Relaxed structures: AgGaSe2

In AgGaSe2, one Se atom in 16 was replaced by C, Ge or Sn. All runs used one cell of 32 atoms, in which the atoms and the lattice relaxed.

AgGaSe2 (I-42d), relaxed in r2SCAN+D3(BJ):
{"group": "I-42d", "cell": {"a": 5.989, "c": 10.906}, "sites": [["Ag", "4a", 0, 0, 0], ["Ga", "4b", 0, 0, 0.5], ["Se", "8d", 0.2183, 0.75, 0.625]]}

AgGaSe2 (I-42d), relaxed in HISS:
{"group": "I-42d", "cell": {"a": 6.007, "c": 10.966}, "sites": [["Ag", "4a", 0, 0, 0], ["Ga", "4b", 0, 0, 0.5], ["Se", "8d", 0.214, 0.75, 0.625]]}

C substituting for Se in AgGaSe2 (I-42d), 1 in 16, relaxed in HSE06:
32
Lattice="5.833 -6.0516 -0.0376 -5.833 -6.0516 0.0376 0.0715 -6.0516 -10.9213" pbc="T T T"
Ag 0.064 -12.014 -10.859
Ga -2.752 -15.038 -10.777
Se 1.661 -13.614 -9.492
Se -1.732 -10.626 -9.523
Se 1.626 -7.566 -9.522
Se 4.423 -10.519 -9.383
Ga 3.003 -12.098 -8.152
Ag -0.097 -9.074 -8.175
Ga -3.094 -12.025 -8.02
Ag 0.442 -15.468 -7.756
Se -1.382 -13.414 -6.951
C -4.33 -11.049 -6.798
Se 1.503 -10.74 -6.835
Se -1.445 -7.363 -6.681
Ag -3.269 -9.416 -5.877
Ga 0.266 -5.973 -5.612
Ga 0.002 -12.098 -5.518
Ag 3.103 -9.074 -5.495
Se -1.418 -10.519 -4.287
Se -4.488 -7.562 -4.141
Se 1.379 -7.566 -4.148
Se -1.095 -4.574 -4.11
Ga -0.075 -8.987 -2.856
Ag -2.891 -5.963 -2.774
Ag 2.974 -5.999 -2.704
Ga 0.089 -3.005 -2.73
Se 1.382 -10.354 -1.48
Se 4.384 -7.784 -1.393
Se -1.449 -7.69 -1.356
Se 1.553 -4.302 -1.269
Ag -0.039 -12.05 -0.045
Ga 2.845 -9.057 -0.019

C substituting for Se in AgGaSe2 (I-42d), 1 in 16, relaxed in PBEsol:
32
Lattice="5.7362 -5.9402 -0.0303 -5.7362 -5.9402 0.0303 0.0566 -5.9402 -10.933" pbc="T T T"
Ga 2.856 -14.834 -10.941
Ag 0.065 -11.816 -10.879
Ga -2.729 -14.769 -10.788
Se 1.572 -13.375 -9.488
Se -1.665 -10.449 -9.543
Se 1.539 -7.427 -9.524
Se 4.377 -10.325 -9.39
Ga 2.935 -11.873 -8.157
Ag -0.132 -8.899 -8.182
Ga -3.07 -11.78 -8.012
Ag 0.396 -15.155 -7.734
Se -1.348 -13.212 -6.98
C -4.267 -10.801 -6.81
Se 1.469 -10.475 -6.841
Se -1.449 -7.272 -6.671
Ag -3.194 -9.215 -5.917
Ga 0.273 -5.84 -5.639
Ga 0.004 -11.873 -5.524
Ag 3.071 -8.899 -5.499
Se -1.438 -10.325 -4.292
Se -4.369 -7.435 -4.163
Se 1.4 -7.427 -4.157
Se -1.132 -4.508 -4.108
Ga -0.068 -8.829 -2.863
Ag -2.862 -5.876 -2.772
Ag 2.93 -5.89 -2.727
Ga 0.083 -2.953 -2.741
Se 1.359 -10.214 -1.47
Se 4.309 -7.59 -1.389
Se -1.427 -7.51 -1.359
Se 1.523 -4.274 -1.278
Ag -0.048 -11.83 -0.022

C substituting for Se in AgGaSe2 (I-42d), 1 in 16, relaxed in r2SCAN:
32
Lattice="5.8161 -6.0323 -0.0331 -5.8161 -6.0323 0.0331 0.063 -6.0323 -10.8818" pbc="T T T"
Ga 2.895 -15.063 -10.892
Ag 0.061 -11.979 -10.827
Ga -2.76 -14.99 -10.738
Se 1.638 -13.57 -9.454
Se -1.73 -10.603 -9.496
Se 1.597 -7.542 -9.488
Se 4.404 -10.484 -9.352
Ga 2.984 -12.057 -8.121
Ag -0.123 -9.045 -8.149
Ga -3.107 -11.979 -7.984
Ag 0.408 -15.414 -7.694
Se -1.378 -13.377 -6.937
C -4.323 -11.004 -6.776
Se 1.493 -10.686 -6.809
Se -1.452 -7.345 -6.649
Ag -3.237 -9.382 -5.891
Ga 0.277 -5.946 -5.602
Ga 0.002 -12.057 -5.498
Ag 3.11 -9.045 -5.47
Se -1.417 -10.484 -4.267
Se -4.467 -7.538 -4.132
Se 1.389 -7.542 -4.131
Se -1.1 -4.57 -4.09
Ga -0.07 -8.957 -2.847
Ag -2.89 -5.947 -2.759
Ag 2.979 -5.983 -2.691
Ga 0.092 -2.998 -2.727
Se 1.374 -10.33 -1.468
Se 4.37 -7.761 -1.385
Se -1.446 -7.658 -1.352
Se 1.55 -4.298 -1.269
Ag -0.055 -12.015 -0.046

C substituting for Se in AgGaSe2 (I-42d), 1 in 16, relaxed in r2SCAN+D3(BJ):
32
Lattice="5.7813 -6.0063 -0.0344 -5.7813 -6.0063 0.0344 0.0655 -6.0063 -10.8045" pbc="T T T"
Ga 2.874 -14.999 -10.817
Ag 0.067 -11.924 -10.754
Ga -2.736 -14.924 -10.654
Se 1.622 -13.514 -9.385
Se -1.718 -10.561 -9.433
Se 1.581 -7.512 -9.421
Se 4.386 -10.438 -9.281
Ga 2.966 -12.004 -8.062
Ag -0.134 -9.004 -8.087
Ga -3.089 -11.929 -7.93
Ag 0.404 -15.344 -7.636
Se -1.36 -13.321 -6.901
Se 1.486 -10.63 -6.761
C -4.295 -10.956 -6.727
Se -1.448 -7.315 -6.588
Ag -3.212 -9.338 -5.852
Ga 0.28 -5.923 -5.558
Ga 0.007 -12.004 -5.46
Ag 3.106 -9.004 -5.436
Se -1.413 -10.438 -4.242
Se -4.431 -7.507 -4.104
Se 1.392 -7.512 -4.102
Se -1.091 -4.555 -4.056
Ga -0.073 -8.917 -2.834
Ag 2.971 -5.956 -2.67
Ag -2.876 -5.918 -2.734
Ga 0.099 -2.987 -2.706
Se 1.358 -10.289 -1.46
Se 4.344 -7.732 -1.376
Se -1.437 -7.621 -1.342
Se 1.549 -4.283 -1.258
Ag -0.064 -11.962 -0.049

C substituting for Se in AgGaSe2 (I-42d), 1 in 16, relaxed in HISS:
32
Lattice="5.8123 -6.0276 -0.0348 -5.8123 -6.0276 0.0348 0.0665 -6.0276 -10.8391" pbc="T T T"
Ag 0.048 -11.968 -10.777
Ga -2.747 -14.983 -10.695
Se 1.63 -7.528 -9.457
Se 1.665 -13.558 -9.425
Se -1.743 -10.578 -9.449
Se 4.389 -10.471 -9.31
Ga 2.991 -12.048 -8.096
Ag -0.083 -9.04 -8.119
Ga -3.076 -11.988 -7.966
Ag 0.446 -15.399 -7.712
Se -1.386 -13.349 -6.889
Se 1.495 -10.717 -6.783
C -4.318 -11.024 -6.748
Se -1.437 -7.322 -6.642
Ag -3.269 -9.371 -5.82
Ga 0.253 -5.96 -5.565
Ga -0.002 -12.048 -5.47
Ag 3.072 -9.04 -5.448
Se -1.4 -10.471 -4.256
Se -4.488 -7.53 -4.106
Se 1.359 -7.528 -4.109
Se -1.08 -4.55 -4.083
Ga -0.076 -8.955 -2.836
Ag -2.871 -5.941 -2.754
Ag 2.969 -5.97 -2.676
Ga 0.091 -2.996 -2.705
Se 1.378 -10.301 -1.472
Se 4.368 -7.77 -1.381
Se -1.445 -7.679 -1.346
Se 1.544 -4.274 -1.255
Ag -0.047 -11.997 -0.051
Ga 2.832 -9.024 -0.022

Ge substituting for Se in AgGaSe2 (I-42d), 1 in 16, relaxed in HSE06:
32
Lattice="5.9029 -6.1259 -0.1254 -5.9029 -6.1259 0.1254 0.2387 -6.1259 -11.0713" pbc="T T T"
Ag 6.022 -12.235 -11.156
Ga -2.61 -15.36 -10.952
Se 1.933 -13.697 -9.824
Se 1.881 -7.753 -9.804
Se -1.447 -10.76 -9.694
Se 4.629 -10.654 -9.546
Ga -2.81 -12.286 -8.329
Ga 3.188 -12.235 -8.343
Ag 0.189 -9.161 -8.299
Ag 0.568 -15.132 -8.043
Se 1.625 -10.976 -6.951
Se -1.329 -13.631 -6.924
Se -1.325 -7.505 -6.853
Ge -4.278 -11.035 -6.826
Ag -3.221 -9.006 -5.733
Ga 0.062 -12.235 -5.559
Ag 3.061 -9.161 -5.603
Ga 0.157 -6.16 -5.448
Se -1.379 -10.654 -4.356
Se 1.369 -7.753 -4.098
Se -1.206 -4.634 -4.082
Se -4.587 -7.571 -3.952
Ag 3.131 -6.109 -2.871
Ga -0.043 -9.234 -2.824
Ga 0.078 -3.084 -2.75
Ag -2.859 -6.038 -2.588
Se 4.457 -7.934 -1.478
Se 1.399 -10.567 -1.397
Se -1.446 -7.925 -1.353
Se 1.613 -4.441 -1.433
Ga 2.933 -9.21 -0.08
Ag -0.033 -6.038 -0.117

Ge substituting for Se in AgGaSe2 (I-42d), 1 in 16, relaxed in PBEsol:
32
Lattice="5.7872 -6.0262 -0.1358 -5.7872 -6.0262 0.1358 0.2528 -6.0262 -11.0763" pbc="T T T"
Ag 5.881 -12.028 -11.167
Ga -2.531 -15.117 -10.937
Se 1.875 -13.452 -9.838
Se 1.804 -7.627 -9.826
Se -1.359 -10.589 -9.688
Se 4.626 -10.474 -9.534
Ga -2.763 -12.079 -8.325
Ga 3.157 -12.039 -8.337
Ag 0.208 -9.006 -8.308
Ag 0.593 -14.869 -8.064
Se 1.605 -10.757 -6.957
Se -1.305 -13.471 -6.936
Ge -4.182 -10.821 -6.821
Se -1.273 -7.445 -6.842
Ag -3.17 -8.843 -5.714
Ga 0.052 -12.039 -5.576
Ag 3.002 -9.006 -5.605
Ga 0.185 -6.053 -5.452
Se -1.417 -10.474 -4.38
Se 1.405 -7.627 -4.088
Se -1.219 -4.563 -4.09
Se -4.452 -7.426 -3.939
Ag 3.116 -6.002 -2.882
Ga -0.046 -9.091 -2.84
Ga 0.094 -3.042 -2.756
Ag -2.785 -5.925 -2.567
Se 4.372 -7.782 -1.486
Se 1.353 -10.454 -1.396
Se -1.415 -7.764 -1.351
Se 1.604 -4.428 -1.441
Ga 2.862 -9.068 -0.081
Ag -0.045 -5.925 -0.134

Ge substituting for Se in AgGaSe2 (I-42d), 1 in 16, relaxed in r2SCAN:
32
Lattice="5.8734 -6.1213 -0.1408 -5.8734 -6.1213 0.1408 0.2682 -6.1213 -10.9919" pbc="T T T"
Ag 5.94 -12.201 -11.125
Ga -2.578 -15.356 -10.855
Se 1.927 -13.672 -9.783
Se 1.88 -7.719 -9.778
Se -1.402 -10.735 -9.587
Se 4.637 -10.644 -9.466
Ga -2.782 -12.272 -8.259
Ga 3.196 -12.243 -8.286
Ag 0.26 -9.117 -8.231
Ag 0.617 -15.139 -7.982
Se -1.305 -13.648 -6.885
Se 1.636 -10.978 -6.905
Ge -4.237 -11.032 -6.764
Se -1.297 -7.526 -6.784
Ag -3.219 -9.018 -5.687
Ag 3.011 -9.117 -5.579
Ga 0.076 -12.243 -5.524
Ga 0.181 -6.151 -5.41
Se -1.365 -10.644 -4.345
Se -1.2 -4.614 -4.082
Se 1.392 -7.719 -4.033
Se -4.529 -7.551 -3.887
Ga -0.024 -9.234 -2.815
Ag 3.205 -6.08 -2.826
Ga 0.101 -3.093 -2.745
Ag -2.773 -6.008 -2.532
Se 4.439 -7.964 -1.48
Se 1.392 -10.591 -1.392
Se 1.612 -4.47 -1.426
Se -1.435 -7.945 -1.339
Ga 2.902 -9.214 -0.074
Ag -0.097 -6.008 -0.145

Ge substituting for Se in AgGaSe2 (I-42d), 1 in 16, relaxed in r2SCAN+D3(BJ):
32
Lattice="5.8262 -6.1116 -0.1633 -5.8262 -6.1116 0.1633 0.3111 -6.1116 -10.8634" pbc="T T T"
Ga 3.17 -15.32 -10.935
Ga 3.305 -9.236 -10.86
Se 1.929 -13.629 -9.715
Se 1.895 -7.678 -9.714
Se -1.34 -10.694 -9.429
Se 4.647 -10.631 -9.341
Ga -2.725 -12.25 -8.153
Ga 3.207 -12.248 -8.202
Ag 0.363 -9.068 -8.118
Ag 0.67 -15.102 -7.911
Se -1.273 -13.656 -6.809
Se 1.651 -10.99 -6.83
Ge -4.175 -11.015 -6.667
Se -1.252 -7.545 -6.688
Ag -3.194 -8.99 -5.587
Ga 0.095 -12.248 -5.459
Ag 2.939 -9.068 -5.542
Ga 0.2 -6.138 -5.344
Se -1.345 -10.631 -4.32
Se -1.185 -4.582 -4.068
Se 1.407 -7.678 -3.946
Se -4.453 -7.517 -3.782
Ga -0.003 -9.236 -2.801
Ag 3.268 -6.046 -2.763
Ga 0.131 -3.097 -2.726
Ag -2.653 -5.969 -2.45
Se 4.409 -7.996 -1.48
Se 1.387 -10.607 -1.387
Se 1.604 -4.496 -1.41
Se -1.418 -7.98 -1.317
Ag -0.183 -5.969 -0.184
Ag 5.55 -6.046 -0.198

Ge substituting for Se in AgGaSe2 (I-42d), 1 in 16, relaxed in HISS:
32
Lattice="5.8825 -6.1092 -0.1216 -5.8825 -6.1092 0.1216 0.2331 -6.1092 -10.9673" pbc="T T T"
Ag 6.009 -12.203 -11.055
Ga -2.606 -15.315 -10.85
Se 1.931 -13.663 -9.728
Se 1.884 -7.731 -9.708
Se -1.462 -10.73 -9.606
Se 4.593 -10.624 -9.46
Ga -2.795 -12.257 -8.251
Ga 3.167 -12.195 -8.267
Ag 0.174 -9.133 -8.217
Ag 0.556 -15.106 -7.96
Se -1.316 -13.574 -6.862
Se 1.616 -10.951 -6.885
Ge -4.266 -11.033 -6.763
Se -1.334 -7.465 -6.787
Ag -3.206 -8.997 -5.688
Ag 3.059 -9.133 -5.553
Ga 0.065 -12.195 -5.503
Ga 0.145 -6.148 -5.397
Se -1.36 -10.624 -4.31
Se 1.348 -7.731 -4.062
Se -1.188 -4.621 -4.042
Se -4.581 -7.554 -3.92
Ga -0.044 -9.206 -2.798
Ag 3.106 -6.094 -2.837
Ga 0.078 -3.071 -2.725
Ag -2.854 -6.026 -2.569
Se 4.441 -7.922 -1.462
Se 1.396 -10.518 -1.388
Se 1.603 -4.409 -1.415
Se -1.441 -7.915 -1.34
Ga 2.922 -9.18 -0.078
Ag -0.029 -6.026 -0.112

Sn substituting for Se in AgGaSe2 (I-42d), 1 in 16, relaxed in HSE06:
32
Lattice="5.996 -6.0663 -0.1115 -5.996 -6.0663 0.1115 0.211 -6.0663 -11.1982" pbc="T T T"
Ga 3.261 -9.167 -11.247
Ag 0.17 -6.128 -11.129
Se 1.995 -13.593 -9.958
Se -1.427 -10.699 -9.858
Se 1.932 -7.693 -9.876
Se 4.588 -10.629 -9.76
Ag 0.16 -14.805 -8.561
Ga -2.883 -12.097 -8.421
Ga 3.191 -12.147 -8.41
Ag 0.171 -9.101 -8.439
Se -1.424 -13.478 -6.97
Se 1.631 -10.879 -7.027
Se -1.31 -7.412 -6.972
Sn -4.365 -10.524 -6.915
Ga 0.071 -12.147 -5.643
Ag 3.091 -9.101 -5.615
Ga 0.149 -6.031 -5.521
Ag -2.894 -8.739 -5.381
Se -1.326 -10.629 -4.294
Se 1.33 -7.693 -4.178
Se -1.307 -4.632 -4.084
Se -4.73 -7.527 -3.984
Ag 3.091 -6.128 -2.924
Ga 0.001 -9.167 -2.806
Ga 0.004 -3.097 -2.773
Ag -2.97 -6.05 -2.601
Se 4.523 -7.845 -1.483
Se 1.604 -4.411 -1.496
Se 1.446 -10.477 -1.359
Se -1.473 -7.875 -1.372
Ag 0.024 -6.05 -0.143
Ga -2.949 -3.097 0.029

Sn substituting for Se in AgGaSe2 (I-42d), 1 in 16, relaxed in PBEsol:
32
Lattice="5.9147 -5.9041 -0.088 -5.9147 -5.9041 0.088 0.1632 -5.9041 -11.2697" pbc="T T T"
Ga 3.156 -8.92 -11.31
Ag 0.153 -5.991 -11.192
Se 1.905 -13.253 -9.984
Se -1.382 -10.43 -9.934
Se 1.831 -7.481 -9.892
Se 4.516 -10.369 -9.846
Ag 0.044 -14.405 -8.668
Ga -2.894 -11.715 -8.462
Ag 0.113 -8.866 -8.501
Ga 3.116 -11.816 -8.437
Se 1.581 -10.516 -7.066
Se -1.457 -13.149 -7.021
Sn -4.334 -10.075 -6.978
Se -1.296 -7.245 -7.023
Ga 0.046 -11.816 -5.694
Ag 3.048 -8.866 -5.63
Ga 0.141 -5.811 -5.582
Ag -2.797 -8.501 -5.376
Se -1.355 -10.369 -4.285
Se 1.331 -7.481 -4.24
Se -4.658 -7.349 -4.059
Se -1.371 -4.526 -4.109
Ag 3.008 -5.991 -2.939
Ga 0.005 -8.92 -2.821
Ga -0.027 -3.035 -2.784
Ag -2.981 -5.942 -2.655
Se 4.456 -7.572 -1.475
Se 1.57 -4.346 -1.5
Se 1.428 -10.25 -1.361
Se -1.458 -7.611 -1.387
Ag 0.064 -5.942 -0.119
Ga -2.89 -3.035 0.01

Sn substituting for Se in AgGaSe2 (I-42d), 1 in 16, relaxed in r2SCAN:
32
Lattice="5.9939 -6.0262 -0.106 -5.9939 -6.0262 0.106 0.2014 -6.0262 -11.1561" pbc="T T T"
Ga 3.239 -9.107 -11.204
Ag 0.162 -6.096 -11.08
Se 1.986 -13.508 -9.919
Se -1.418 -10.633 -9.82
Se 1.921 -7.633 -9.826
Se 4.57 -10.571 -9.732
Ag 0.132 -14.72 -8.56
Ga 3.18 -12.071 -8.368
Ga -2.899 -11.988 -8.371
Ag 0.161 -9.031 -8.412
Se -1.434 -13.397 -6.951
Se 1.624 -10.794 -6.999
Sn -4.37 -10.382 -6.893
Se -1.311 -7.371 -6.941
Ga 0.068 -12.071 -5.63
Ag 3.087 -9.031 -5.586
Ga 0.154 -5.962 -5.521
Ag -2.877 -8.694 -5.332
Se -1.322 -10.571 -4.266
Se 1.328 -7.633 -4.172
Se -1.327 -4.607 -4.072
Se -4.731 -7.482 -3.973
Ag 3.086 -6.096 -2.918
Ga 0.01 -9.107 -2.794
Ga -0.008 -3.087 -2.762
Ag -2.975 -6.025 -2.594
Se 4.521 -7.785 -1.474
Se 1.599 -4.395 -1.494
Se -1.473 -7.821 -1.368
Se 1.448 -10.422 -1.348
Ag 0.029 -6.025 -0.142
Ga -2.939 -3.087 0.026

Sn substituting for Se in AgGaSe2 (I-42d), 1 in 16, relaxed in r2SCAN+D3(BJ):
32
Lattice="5.9609 -6.001 -0.1178 -5.9609 -6.001 0.1178 0.224 -6.001 -11.0627" pbc="T T T"
Ga 3.249 -9.076 -11.108
Ag 0.157 -6.066 -10.987
Se 2.002 -13.437 -9.861
Se 1.924 -7.6 -9.757
Se -1.387 -10.595 -9.724
Se 4.579 -10.52 -9.638
Ag 0.17 -14.631 -8.497
Ga 3.187 -12.024 -8.3
Ga -2.873 -11.94 -8.292
Ag 0.191 -8.989 -8.341
Se -1.419 -13.355 -6.893
Se 1.63 -10.757 -6.944
Se -1.281 -7.354 -6.877
Sn -4.331 -10.333 -6.826
Ga 0.073 -12.024 -5.587
Ag 3.07 -8.989 -5.546
Ga 0.172 -5.939 -5.477
Ag -2.87 -8.63 -5.273
Se -1.319 -10.52 -4.249
Se 1.336 -7.6 -4.13
Se -1.313 -4.594 -4.046
Se -4.703 -7.436 -3.908
Ag 3.103 -6.066 -2.901
Ga 0.012 -9.076 -2.779
Ga 0.002 -3.082 -2.742
Ag -2.936 -5.988 -2.551
Se 4.499 -7.769 -1.471
Se 1.604 -4.391 -1.489
Se -1.462 -7.799 -1.353
Se 1.433 -10.392 -1.336
Ag 0.012 -5.988 -0.155
Ga -2.927 -3.082 0.035

Sn substituting for Se in AgGaSe2 (I-42d), 1 in 16, relaxed in HISS:
32
Lattice="5.9676 -6.0608 -0.1167 -5.9676 -6.0608 0.1167 0.2218 -6.0608 -11.0851" pbc="T T T"
Ga 3.265 -9.159 -11.134
Ag 0.177 -6.113 -11.028
Se 2.007 -13.572 -9.867
Se -1.429 -10.686 -9.753
Se 1.942 -7.688 -9.788
Se 4.572 -10.611 -9.655
Ag 0.197 -14.799 -8.455
Ga -2.852 -12.105 -8.341
Ga 3.186 -12.131 -8.334
Ag 0.18 -9.088 -8.343
Se 1.631 -10.886 -6.957
Se -1.4 -13.454 -6.9
Se -1.306 -7.393 -6.898
Sn -4.337 -10.578 -6.841
Ga 0.075 -12.131 -5.58
Ag 3.081 -9.088 -5.572
Ga 0.146 -6.044 -5.457
Ag -2.904 -8.738 -5.343
Se -1.311 -10.611 -4.26
Se 1.32 -7.688 -4.127
Se -1.277 -4.626 -4.045
Se -4.714 -7.511 -3.931
Ag 3.084 -6.113 -2.887
Ga -0.003 -9.159 -2.781
Ga 0.013 -3.088 -2.748
Ag -2.946 -6.036 -2.57
Se 4.503 -7.857 -1.473
Se 1.599 -4.39 -1.478
Se 1.44 -10.45 -1.352
Se -1.464 -7.882 -1.356
Ag 0.017 -6.036 -0.143
Ga -2.941 -3.088 0.035
